Crystal record: TaHfW2N4 (Pmm2)

TaHfW2N4 was modelled from TaNbW2N4 (Pmm2; itself made from NbN by substitution) by replacing Nb by Ti, then replacing Ti by Hf.

How was it computed?
r2SCAN: meta-GGA DFT (VASP), gave the structure
PET-OMAD-S: machine-learned potential, relaxed for itself

Computing times, on virtual CPUs of a shared server
Method | k-points | One run
r2SCAN (VASP) | 14×7×8 | not given
r2SCAN (GPAW) | 14×7×8 | 5.4 min on 8 CPUs
LAK (VASP) | 14×7×8 | not given
PET-OMAD-S | n/a | under 1 s on 1 CPU
One run is the wall time to compute the 8-atom cell from scratch, at fixed geometry with those k-points, plus any analysis of its bands, orbitals and charges, which differs between methods.

The density of states is a broadened average over interpolated bands, and can be 20% or more from the value at the Fermi level itself.

Where are the atoms?
The crystal is orthorhombic (Pmm2). Its primitive cell in JSON:
{"lattice_angstrom": [[2.9356, 0.0, 0.0], [0.0, 5.7567, 0.0], [0.0, 0.0, 5.0619]], "species": ["N", "N", "N", "N", "Hf", "Ta", "W", "W"], "fractional": [[0.5, 0.7463, 0.1706], [0.5, 0.2537, 0.1706], [0.0, 0.7432, 0.662], [0.0, 0.2568, 0.662], [0.5, 0.0, 0.8339], [0.5, 0.5, 0.8332], [0.0, 0.5, 0.3348], [0.0, 0.0, 0.3327]]}

What does the calculation predict?
Method | Formation energy (eV/atom) | Volume per atom (Å³) | Bulk modulus (GPa) | Density of states at E_F (states/eV per atom)
r2SCAN | −0.970 | 10.69 | n/a | 0.29
PET-OMAD-S | −0.991 | 10.56 | 327 | n/a

It has no band gap in r2SCAN, and the states at the Fermi level are mainly W d.

What is known of its stability?
At 0 K, PET-OMAD-S finds no imaginary vibration in a supercell of 32 atoms.